Trigonal Y4Rh2Au from first principles

The starting structure is a calculated one from the Alexandria database (agm006005347).

We optimised the atoms and lattice with plane-wave r2SCAN in our DFT code, keeping the symmetry. We then ran the hybrid HSE06 (our DFT code) on the result. For comparison we relaxed it with PBEsol (our DFT code) and the machine-learned potential PET-MAD-S 1.6.

Computing times, on virtual CPUs of a shared AMD EPYC server
Method | k-points | One run
r2SCAN (our DFT code) | 8×8×8 | 60 s on 1 CPU
r2SCAN (VASP) | 8×8×8 | not given
PBEsol (our DFT code) | 8×8×8 | 41 s on 1 CPU
r2SCAN+SOC (our DFT code) | 8×8×8 | 1.8 min on 2 CPUs
HSE06 (our DFT code) | 8×8×8 | 2 min on 12 CPUs
PET-MAD-S 1.6 | n/a | under 1 s on 1 CPU
One run is the wall time to compute the 7-atom cell from scratch, at fixed geometry with those k-points, plus any analysis of its bands, orbitals and charges, which differs between methods.

HSE06 tends to make a metal's bands too wide and its moments too large, so a GGA is often nearer to measurement. The density of states is a broadened average over interpolated bands, and can be 20% or more from the value at the Fermi level itself.

The crystal is trigonal (R-3m). Its primitive cell in POSCAR format:
Y4Rh2Au
1.0
2.4378 4.2224 0
-2.4378 4.2224 0
0 -2.8149 7.954
Y Rh Au
4 2 1
Direct
0.1278 0.1278 0.3833
0.8722 0.8722 0.6167
0.3787 0.3787 0.136
0.6213 0.6213 0.864
0.2505 0.2505 0.7515
0.7495 0.7495 0.2485
0 0 0

Property | Method and value
Formation energy (eV/atom) | r2SCAN gives −0.777, PBEsol gives −0.692, PET-MAD-S 1.6 gives −0.776
Volume per atom (Å³) | r2SCAN gives 23.39, PBEsol gives 22.68, PET-MAD-S 1.6 gives 23.45
Bulk modulus (GPa) | PBEsol gives 90, PET-MAD-S 1.6 gives 76
Density of states at E_F (states/eV per atom) | r2SCAN gives 0.58, HSE06 gives 0.48, PBEsol gives 0.67
Shear modulus (GPa) | PBEsol gives 30, PET-MAD-S 1.6 gives 18
Debye temperature from elasticity (K) | PBEsol gives 231, PET-MAD-S 1.6 gives 180
Highest phonon at Γ (cm⁻¹) | PBEsol gives 178, PET-MAD-S 1.6 gives 175

It has no band gap in r2SCAN. It has none in HSE06 either.

At 0 K, PBEsol finds no imaginary vibration at the zone centre.